Orthorhombic LiAu4 from first principles

LiAu4 was derived from PdCu4 (Immm) by replacing Cu by Au, then replacing Pd by Li.

Our DFT code relaxed the cell in r2SCAN, with our DFT code's soft PAW datasets, plane waves to 500 eV, Gaussian smearing of 0.1 eV. A copy was also relaxed with PBEsol (our DFT code) and the machine-learned potential SevenNet-l3i5.

Computing times, on virtual CPUs of a shared AMD EPYC server
Method | k-points | One run
r2SCAN (our DFT code) | 12×12×12 | 2 min on 1 CPU
r2SCAN (VASP) | 12×12×12 | not given
PBEsol (our DFT code) | 12×12×12 | 80 s on 1 CPU
MS0 (VASP) | 12×12×12 | not given
r2SCAN+rVV10 (our DFT code) | 12×12×12 | 53 s on 1 CPU
HSE06 (our DFT code) | 10×10×10 | 1.8 min on 12 CPUs
SevenNet-l3i5 | n/a | under 1 s on 1 CPU
One run is the wall time to compute the 5-atom cell from scratch, at fixed geometry with those k-points, plus any analysis of its bands, orbitals and charges, which differs between methods.

The density of states is a broadened average over interpolated bands, and can be 20% or more from the value at the Fermi level itself.

The crystal is orthorhombic (Immm). Its primitive cell in POSCAR format:
LiAu4
1.0
-2.7953 0 0
0 4.162 0
1.3976 -2.081 -7.2329
Au Li
4 1
Direct
0.8031 0.8031 0.6062
0.1969 0.1969 0.3938
0.5949 0.5949 0.1897
0.4051 0.4051 0.8103
0 0 0

Formation energy (eV/atom): r2SCAN gives −0.249, PBEsol gives −0.236, SevenNet-l3i5 gives −0.260
Volume per atom (Å³): r2SCAN gives 16.83, PBEsol gives 16.35, SevenNet-l3i5 gives 17.22
Bulk modulus (GPa): PBEsol gives 133, SevenNet-l3i5 gives 101
Density of states at E_F (states/eV per atom): r2SCAN gives 0.27, PBEsol gives 0.28
Shear modulus (GPa): PBEsol gives 29, SevenNet-l3i5 gives 22
Debye temperature from elasticity (K): PBEsol gives 178, SevenNet-l3i5 gives 157
Highest phonon at Γ (cm⁻¹): PBEsol gives 324, SevenNet-l3i5 gives 362

It has no band gap in r2SCAN, and the states at the Fermi level are mainly Au s, Au d and Au p. It has none in HSE06 either.

At 0 K, PBEsol finds no imaginary vibration at the zone centre.